Computed properties of AuGaSSe (P-6m2)

This crystal was built from InGaSSe (P-6m2; itself made from GaSe by substitution) by replacing In by Au.

PBE+D3(BJ): plane-wave DFT, gave the structure

Computing times, on virtual CPUs of a shared Intel Xeon (Granite Rapids) server
Method | k-points | One run
PBE+D3(BJ) | 11×11×2 | 75 s on 1 CPU
r2SCAN+D4 | 11×11×2 | 2.9 min on 2 CPUs
HSE06 | 6×6×1 | 88 s on 2 CPUs
One run is the wall time to compute the 8-atom cell from scratch, at fixed geometry with those k-points, plus any analysis of its bands, orbitals and charges, which differs between methods.

A machine-learned potential finds that this structure, once disturbed, distorts and gains at least 150 meV per atom. The density of states is a broadened average over interpolated bands, and can be 20% or more from the value at the Fermi level itself. The formation energy's elemental references include the S8 molecule.

data_AuGaSSe
_symmetry_space_group_name_H-M 'P-6m2'
_symmetry_Int_Tables_number 187
_cell_length_a 3.903
_cell_length_b 3.903
_cell_length_c 14.61
_cell_angle_alpha 90
_cell_angle_beta 90
_cell_angle_gamma 120
loop_
_atom_site_label
_atom_site_fract_x
_atom_site_fract_y
_atom_site_fract_z
S1 0.3333 0.6667 0.3526
Ga1 0.6667 0.3333 0.4156
Se1 0.6667 0.3333 0.1582
Au1 0 0 0.0959

At 0 K, PBE+D3(BJ) finds a vibration that is very soft or unstable.

Property | PBE+D3(BJ)
Formation energy (eV/atom) | −0.108
Volume per atom (Å³) | 24.09
Density of states at E_F (states/eV per atom) | 0.35
Highest phonon at Γ (cm⁻¹) | 293

It has no band gap in PBE+D3(BJ), and the states at the Fermi level are mainly Se p and Au d.